Relaxed structures: Hf2MnIr

In Hf2MnIr, a fraction x of the Ir atoms was replaced by Ni. Every composition used one cell of 12 atoms with 3 of these sites, and the atoms and the lattice relaxed.

Hf2MnIr (I4/mmm), relaxed in r2SCAN:
{"group": "I4/mmm", "cell": {"a": 4.534, "c": 6.411}, "sites": [["Hf", "4d", 0, 0.5, 0.25], ["Ir", "2b", 0, 0, 0.5], ["Mn", "2a", 0, 0, 0]]}

Hf2MnIr (started in I4/mmm), relaxed in PBEsol:
{"group": "Fm-3m", "cell": {"a": 6.363}, "sites": [["Hf", "8c", 0.25, 0.25, 0.25], ["Ir", "4b", 0, 0, 0.5], ["Mn", "4a", 0, 0, 0]]}

Hf2MnIr (I4/mmm), relaxed in r2SCAN+rVV10:
{"group": "I4/mmm", "cell": {"a": 4.519, "c": 6.39}, "sites": [["Hf", "4d", 0, 0.5, 0.25], ["Ir", "2b", 0, 0, 0.5], ["Mn", "2a", 0, 0, 0]]}

Hf6Mn3NiIr2 (Immm), spin-polarized, relaxed in PBEsol:
{"group": "Immm", "cell": {"a": 4.476, "b": 6.322, "c": 13.436}, "sites": [["Hf", "4h", 0, 0.2459, 0.5], ["Hf", "8l", 0, 0.2523, 0.1649], ["Ir", "4j", 0, 0.5, 0.3338], ["Mn", "2a", 0, 0, 0], ["Mn", "4i", 0, 0, 0.3325], ["Ni", "2d", 0, 0.5, 0]]}

Hf6Mn3NiIr2 (Immm), spin-polarized, relaxed in r2SCAN+rVV10:
{"group": "Immm", "cell": {"a": 4.5, "b": 6.345, "c": 13.503}, "sites": [["Hf", "4h", 0, 0.2458, 0.5], ["Hf", "8l", 0, 0.2523, 0.165], ["Ir", "4j", 0, 0.5, 0.3335], ["Mn", "2a", 0, 0, 0], ["Mn", "4i", 0, 0, 0.3326], ["Ni", "2d", 0, 0.5, 0]]}

Hf6Mn3Ni2Ir (Immm), relaxed in PBEsol:
{"group": "Immm", "cell": {"a": 4.456, "b": 6.279, "c": 13.347}, "sites": [["Hf", "4h", 0, 0.2539, 0.5], ["Hf", "8l", 0, 0.248, 0.1683], ["Ir", "2d", 0, 0.5, 0], ["Mn", "2a", 0, 0, 0], ["Mn", "4i", 0, 0, 0.3342], ["Ni", "4j", 0, 0.5, 0.3327]]}

Hf2MnNi (Immm), relaxed in r2SCAN:
{"group": "Immm", "cell": {"a": 4.451, "b": 4.454, "c": 6.293}, "sites": [["Hf", "4j", 0, 0.5, 0.25], ["Mn", "2a", 0, 0, 0], ["Ni", "2c", 0, 0, 0.5]]}

Hf2MnNi (Immm), relaxed in PBEsol:
{"group": "Immm", "cell": {"a": 4.418, "b": 4.42, "c": 6.25}, "sites": [["Hf", "4j", 0, 0.5, 0.25], ["Mn", "2a", 0, 0, 0], ["Ni", "2c", 0, 0, 0.5]]}
